Triclinic YNiFeO4 from first principles

The starting structure is that of YFe2O4 (P21/m), with the Fe on one of its sites replaced by Ni.

VASP relaxed the atoms and the lattice in PBE+U, with PBE PAW potentials (O, Fe_pv, Ni_pv, Y_sv), a 520 eV cutoff, Gaussian smearing of 0.05 eV, U = 5.3 eV on Fe d, U = 6.2 eV on Ni d and 4×3×3 k-points along the computed cell's own vectors. r2SCAN was run once at that geometry, with no U, from the same starting spins. The spins are collinear and spin–orbit coupling is left out, so no moment has an orbital part. An atom's moment is the part within a sphere round it, so the atoms' moments needn't add up to the cell's. In a test, such moments on V to Ni lay typically 0.2 to 0.4 μB from measured ordered moments. In a test, a search of spin orders like the one below ended with antiparallel spins for three in four known antiferromagnets, and with parallel ones for seven in eight ferromagnets.

Computing times, on virtual CPUs of a shared Intel Xeon server
Method | k-points | Work | Runs | Total CPU time
PBE+U (VASP) | 4×3×3 | 1 cell of 28 atoms, relaxed | 14 | 16 h
r2SCAN (VASP) | 4×3×3 | 1 cell of 28 atoms, fixed geometry | 1 | 2.8 h
A total includes any relaxation, mostly from another method's geometry, and further runs for band edges, spin states, other properties or references, whose cells and meshes can differ.

The relaxed crystal lies within 0.1 Å of the higher symmetry P21/m. In a test of crystals so near a higher symmetry, about one in twenty had stopped over 1 meV per atom short of its minimum. The PBE+U formation energy is against the pure elements, each relaxed by the same method but with no U on Fe or Ni. It includes the fitted corrections of Wang et al. (2021) that the Materials Project uses: −0.687 eV for each O, −2.256 eV for each Fe and −2.541 eV for each Ni. In a test on known compounds, such values lay typically 0.05 eV per atom from measured enthalpies, and over 0.18 in one case of ten. It doesn't show whether the crystal is stable against other compounds.

Property | Method and value
Net spin moment of the 28-atom cell | PBE+U gives 0.00 μB, r2SCAN gives 0.00 μB
Formation energy | PBE+U gives −2.372 eV/atom
Volume | PBE+U gives 12.69 Å³ per atom

In PBE+U the state given has antiparallel spins that cancel, and a gap at the computed k-points. Its spins started with sizes of 5 μB on Fe and 1 μB on Ni. The cell was doubled to hold this order. The crystal was first relaxed from a start with parallel spins, and two other patterns of signs were then tried at that geometry. The lower lay 58 meV per atom of Fe or Ni below the first state, so it was relaxed in its turn and is the one given. The first had parallel spins, with a net moment of 28.00 μB for this cell. An order that wasn't tried may lie lower. The relaxation kept the symmetry of the atoms and their starting spins. Any distortions of under 0.02 Å were then averaged out. The crystal started in the space group P21/m and ended in P-1. That change may belong to this one state at 0 K, and need not be seen in a sample.

The crystal is triclinic (P-1). Its 28-atom cell in fractional coordinates:
a, b, c = 6.122, 6.975, 8.572 Å; α, β, γ = 89.93°, 103.91°, 90.18°
O 0.3991 0.1241 0.8855
O 0.8618 0.3732 0.8867
O 0.1382 0.1268 0.1133
O 0.6009 0.3759 0.1145
O 0.5454 0.1249 0.3749
O 0.0336 0.3748 0.373
O 0.9664 0.1252 0.627
O 0.4546 0.3751 0.6251
O 0.3991 0.6241 0.8855
O 0.8618 0.8732 0.8867
O 0.1382 0.6268 0.1133
O 0.6009 0.8759 0.1145
O 0.5454 0.6249 0.3749
O 0.0336 0.8748 0.373
O 0.9664 0.6252 0.627
O 0.4546 0.8751 0.6251
Fe 0.4619 0.1257 0.1427
Fe 0.5381 0.3743 0.8573
Fe 0.4619 0.6257 0.1427
Fe 0.5381 0.8743 0.8573
Ni 0.9643 0.3747 0.1352
Ni 0.0357 0.1253 0.8648
Ni 0.9643 0.8747 0.1352
Ni 0.0357 0.6253 0.8648
Y 0.2412 0.1251 0.4895
Y 0.7588 0.3749 0.5105
Y 0.2412 0.6251 0.4895
Y 0.7588 0.8749 0.5105

Spin moments in μB, in the same order of atoms:
PBE+U: 0.04 0.10 0.10 0.04 0.11 −0.02 −0.02 0.11 −0.04 −0.10 −0.10 −0.04 −0.11 0.02 0.02 −0.11 4.23 4.23 −4.23 −4.23 −1.78 −1.78 1.78 1.78 0.00 0.00 0.00 0.00
r2SCAN: 0.03 0.12 0.12 0.03 0.14 −0.04 −0.04 0.14 −0.03 −0.12 −0.12 −0.03 −0.14 0.04 0.04 −0.14 4.01 4.01 −4.01 −4.01 −1.64 −1.64 1.64 1.64 0.00 0.00 0.00 0.00